Relaxed structures: Cd3Zn2Se2Te3

In Cd3Zn2Se2Te3, every Zn atom was replaced by Mg or Hg. Each began in the structure of Cd3Zn2Se2Te3, and the atoms and the lattice relaxed within its symmetry.

Cd3Zn2Se2Te3 (R3m), relaxed in BEEF-vdW (VASP):
{"group": "R3m", "cell": {"a": 4.473, "c": 54.866}, "sites": [["Cd", "3a", 0, 0, 0.4028], ["Cd", "3a", 0, 0, 0.5977], ["Cd", "3a", 0, 0, 0.8016], ["Se", "3a", 0, 0, 0.1507], ["Se", "3a", 0, 0, 0.7522], ["Te", "3a", 0, 0, 0.3502], ["Te", "3a", 0, 0, 0.5454], ["Te", "3a", 0, 0, 0.9521], ["Zn", "3a", 0, 0, 0.0011], ["Zn", "3a", 0, 0, 0.1963]]}

Cd3Zn2Se2Te3 (R3m), relaxed in HISS (our DFT code):
{"group": "R3m", "cell": {"a": 4.375, "c": 53.683}, "sites": [["Cd", "3a", 0, 0, 0.4029], ["Cd", "3a", 0, 0, 0.5977], ["Cd", "3a", 0, 0, 0.8015], ["Se", "3a", 0, 0, 0.1505], ["Se", "3a", 0, 0, 0.7522], ["Te", "3a", 0, 0, 0.3503], ["Te", "3a", 0, 0, 0.5454], ["Te", "3a", 0, 0, 0.952], ["Zn", "3a", 0, 0, 0.0012], ["Zn", "3a", 0, 0, 0.1962]]}

Cd3Zn2Se2Te3 (R3m), relaxed in AM05 (SIESTA):
{"group": "R3m", "cell": {"a": 4.395, "c": 53.738}, "sites": [["Cd", "3a", 0, 0, 0.403], ["Cd", "3a", 0, 0, 0.5977], ["Cd", "3a", 0, 0, 0.8015], ["Se", "3a", 0, 0, 0.1504], ["Se", "3a", 0, 0, 0.7521], ["Te", "3a", 0, 0, 0.3504], ["Te", "3a", 0, 0, 0.5454], ["Te", "3a", 0, 0, 0.9519], ["Zn", "3a", 0, 0, 0.0013], ["Zn", "3a", 0, 0, 0.1963]]}

Cd3Mg2Se2Te3 (R3m), relaxed in PBEsol (our DFT code):
{"group": "R3m", "cell": {"a": 4.456, "c": 54.48}, "sites": [["Cd", "3a", 0, 0, 0.1995], ["Cd", "3a", 0, 0, 0.4022], ["Cd", "3a", 0, 0, 0.5954], ["Mg", "3a", 0, 0, 0.8049], ["Mg", "3a", 0, 0, 0.9984], ["Se", "3a", 0, 0, 0.2479], ["Se", "3a", 0, 0, 0.852], ["Te", "3a", 0, 0, 0.0495], ["Te", "3a", 0, 0, 0.4534], ["Te", "3a", 0, 0, 0.647]]}

Cd3Mg2Se2Te3 (R3m), relaxed in r2SCAN+D3(BJ) (our DFT code):
{"group": "R3m", "cell": {"a": 4.464, "c": 54.496}, "sites": [["Cd", "3a", 0, 0, 0.1993], ["Cd", "3a", 0, 0, 0.4022], ["Cd", "3a", 0, 0, 0.5955], ["Mg", "3a", 0, 0, 0.8048], ["Mg", "3a", 0, 0, 0.9983], ["Se", "3a", 0, 0, 0.2478], ["Se", "3a", 0, 0, 0.8517], ["Te", "3a", 0, 0, 0.0492], ["Te", "3a", 0, 0, 0.4537], ["Te", "3a", 0, 0, 0.6473]]}

Cd3Mg2Se2Te3 (R3m), relaxed in HISS (our DFT code):
{"group": "R3m", "cell": {"a": 4.472, "c": 54.692}, "sites": [["Cd", "3a", 0, 0, 0.1995], ["Cd", "3a", 0, 0, 0.4021], ["Cd", "3a", 0, 0, 0.5956], ["Mg", "3a", 0, 0, 0.8048], ["Mg", "3a", 0, 0, 0.9984], ["Se", "3a", 0, 0, 0.2478], ["Se", "3a", 0, 0, 0.8517], ["Te", "3a", 0, 0, 0.0494], ["Te", "3a", 0, 0, 0.4535], ["Te", "3a", 0, 0, 0.6472]]}

Cd3Mg2Se2Te3 (R3m), relaxed in AM05 (SIESTA):
{"group": "R3m", "cell": {"a": 4.491, "c": 54.919}, "sites": [["Cd", "3a", 0, 0, 0.1996], ["Cd", "3a", 0, 0, 0.4021], ["Cd", "3a", 0, 0, 0.5954], ["Mg", "3a", 0, 0, 0.8048], ["Mg", "3a", 0, 0, 0.9984], ["Se", "3a", 0, 0, 0.2479], ["Se", "3a", 0, 0, 0.852], ["Te", "3a", 0, 0, 0.0495], ["Te", "3a", 0, 0, 0.4533], ["Te", "3a", 0, 0, 0.6469]]}

Cd3Hg2Se2Te3 (R3m), relaxed in r2SCAN (our DFT code):
{"group": "R3m", "cell": {"a": 4.528, "c": 55.286}, "sites": [["Cd", "3a", 0, 0, 0.1998], ["Cd", "3a", 0, 0, 0.4015], ["Cd", "3a", 0, 0, 0.595], ["Hg", "3a", 0, 0, 0.8047], ["Hg", "3a", 0, 0, 0.9986], ["Se", "3a", 0, 0, 0.2481], ["Se", "3a", 0, 0, 0.8532], ["Te", "3a", 0, 0, 0.0497], ["Te", "3a", 0, 0, 0.4528], ["Te", "3a", 0, 0, 0.6465]]}

Cd3Hg2Se2Te3 (R3m), relaxed in PBEsol (our DFT code):
{"group": "R3m", "cell": {"a": 4.486, "c": 54.795}, "sites": [["Cd", "3a", 0, 0, 0.1999], ["Cd", "3a", 0, 0, 0.4015], ["Cd", "3a", 0, 0, 0.595], ["Hg", "3a", 0, 0, 0.8047], ["Hg", "3a", 0, 0, 0.9986], ["Se", "3a", 0, 0, 0.2482], ["Se", "3a", 0, 0, 0.8532], ["Te", "3a", 0, 0, 0.0497], ["Te", "3a", 0, 0, 0.4527], ["Te", "3a", 0, 0, 0.6465]]}

Cd3Hg2Se2Te3 (R3m), relaxed in BEEF-vdW (VASP):
{"group": "R3m", "cell": {"a": 4.625, "c": 56.565}, "sites": [["Cd", "3a", 0, 0, 0.2], ["Cd", "3a", 0, 0, 0.4015], ["Cd", "3a", 0, 0, 0.5951], ["Hg", "3a", 0, 0, 0.8047], ["Hg", "3a", 0, 0, 0.9986], ["Se", "3a", 0, 0, 0.2482], ["Se", "3a", 0, 0, 0.8532], ["Te", "3a", 0, 0, 0.0499], ["Te", "3a", 0, 0, 0.4525], ["Te", "3a", 0, 0, 0.6464]]}

Cd3Hg2Se2Te3 (R3m), relaxed in r2SCAN+D3(BJ) (our DFT code):
{"group": "R3m", "cell": {"a": 4.502, "c": 54.948}, "sites": [["Cd", "3a", 0, 0, 0.1998], ["Cd", "3a", 0, 0, 0.4015], ["Cd", "3a", 0, 0, 0.5949], ["Hg", "3a", 0, 0, 0.8048], ["Hg", "3a", 0, 0, 0.9986], ["Se", "3a", 0, 0, 0.2482], ["Se", "3a", 0, 0, 0.8533], ["Te", "3a", 0, 0, 0.0497], ["Te", "3a", 0, 0, 0.4528], ["Te", "3a", 0, 0, 0.6464]]}

Cd3Hg2Se2Te3 (R3m), relaxed in HISS (our DFT code):
{"group": "R3m", "cell": {"a": 4.501, "c": 54.976}, "sites": [["Cd", "3a", 0, 0, 0.1998], ["Cd", "3a", 0, 0, 0.4015], ["Cd", "3a", 0, 0, 0.5953], ["Hg", "3a", 0, 0, 0.8045], ["Hg", "3a", 0, 0, 0.9986], ["Se", "3a", 0, 0, 0.2482], ["Se", "3a", 0, 0, 0.8529], ["Te", "3a", 0, 0, 0.0497], ["Te", "3a", 0, 0, 0.4528], ["Te", "3a", 0, 0, 0.6468]]}

Cd3Hg2Se2Te3 (R3m), relaxed in AM05 (SIESTA):
{"group": "R3m", "cell": {"a": 4.52, "c": 55.116}, "sites": [["Cd", "3a", 0, 0, 0.405], ["Cd", "3a", 0, 0, 0.5983], ["Cd", "3a", 0, 0, 0.8001], ["Hg", "3a", 0, 0, 0.0015], ["Hg", "3a", 0, 0, 0.1954], ["Se", "3a", 0, 0, 0.1468], ["Se", "3a", 0, 0, 0.7517], ["Te", "3a", 0, 0, 0.3535], ["Te", "3a", 0, 0, 0.5472], ["Te", "3a", 0, 0, 0.9503]]}
